Relaxed structures: LiBGeO4

Biaxial strain was applied to LiBGeO4 in the (001) plane. Positive strain is tensile. The atoms and the rest of the lattice relaxed, so that the only stress is the imposed one.

LiBGeO4 (I-4), relaxed in PBEsol (VASP):
{"group": "I-4", "cell": {"a": 4.513, "c": 6.9}, "sites": [["B", "2d", 0, 0.5, 0.75], ["Ge", "2a", 0, 0, 0], ["Li", "2b", 0, 0, 0.5], ["O", "8g", 0.1718, 0.7127, 0.8676]]}

LiBGeO4 (I-4), -0.8% biaxial strain in the (001) plane, relaxed in PBEsol (VASP):
{"group": "I-4", "cell": {"a": 4.476, "c": 6.957}, "sites": [["B", "2d", 0, 0.5, 0.75], ["Ge", "2a", 0, 0, 0], ["Li", "2b", 0, 0, 0.5], ["O", "8g", 0.1738, 0.7129, 0.8671]]}

LiBGeO4 (I-4), +0.8% biaxial strain in the (001) plane, relaxed in PBEsol (VASP):
{"group": "I-4", "cell": {"a": 4.549, "c": 6.844}, "sites": [["B", "2d", 0, 0.5, 0.75], ["Ge", "2a", 0, 0, 0], ["Li", "2b", 0, 0, 0.5], ["O", "8g", 0.1698, 0.7125, 0.868]]}

LiBGeO4 (I-4), +1.6% biaxial strain in the (001) plane, relaxed in PBEsol (VASP):
{"group": "I-4", "cell": {"a": 4.585, "c": 6.791}, "sites": [["B", "2d", 0, 0.5, 0.75], ["Ge", "2a", 0, 0, 0], ["Li", "2b", 0, 0, 0.5], ["O", "8g", 0.1677, 0.7124, 0.8684]]}

LiBGeO4 (I-4), +1.6% biaxial strain in the (001) plane, other dimensions held, relaxed in PBEsol (VASP):
{"group": "I-4", "cell": {"a": 4.585, "c": 6.9}, "sites": [["B", "2d", 0, 0.5, 0.75], ["Ge", "2a", 0, 0, 0], ["Li", "2b", 0, 0, 0.5], ["O", "8g", 0.1657, 0.7129, 0.8682]]}
